CsKH4SO5 (Cm)

This crystal was modelled from CsLiH4SO5 (Cm) by replacing Li by K.

How was it computed?
PBE: plane-wave DFT (VASP), gave the structure
MACE-MPA-0: machine-learned potential, relaxed for itself

Computing times, on virtual CPUs of a shared server
Method | k-points | One run
PBE (VASP) | 5×5×6 | 5.2 min on 1 CPU
MACE-MPA-0 | n/a | under 1 s on 1 CPU
One run is the wall time to compute the 12-atom cell from scratch, at fixed geometry with those k-points, plus any analysis of its bands, orbitals and charges, which differs between methods.

An atom moved by 1.1 Å as the cell relaxed, so its bonds may not be those that it was built with. The formation energy's elemental references include the S8 molecule.

What does the calculation predict?
Band gap (eV): PBE gives 3.79
Formation energy (eV/atom): PBE gives −1.368, MACE-MPA-0 gives −1.507
Volume per atom (Å³): PBE gives 15.99, MACE-MPA-0 gives 16.04
Harmonic-mean electron mass (m_e): PBE gives 1.058

In PBE the gap is indirect; the valence edge is mainly O p.

What is known of its stability?
At 0 K, MACE-MPA-0 finds almost no stiffness against one strain.

Where are the atoms?
The crystal is monoclinic (Cm). Its primitive cell in fractional coordinates:
a, b, c = 7.482, 7.482, 4.729 Å; α, β, γ = 100.27°, 100.27°, 47.64°
H 0.3231 0.0648 0.838
H 0.0648 0.3231 0.838
H 0.5687 0.5687 0.3739
H 0.5706 0.5706 0.7125
K 0.3289 0.3289 0.4978
O 0.525 0.525 0.5198
O 0.5794 0.9881 0.0441
O 0.9881 0.5794 0.0441
O 0.1576 0.1576 0.7343
O 0.6294 0.6294 0.0784
S 0.7444 0.7444 0.1848
Cs 0.011 0.011 0.1579

K has 4 O at 2.67 to 2.79 Å.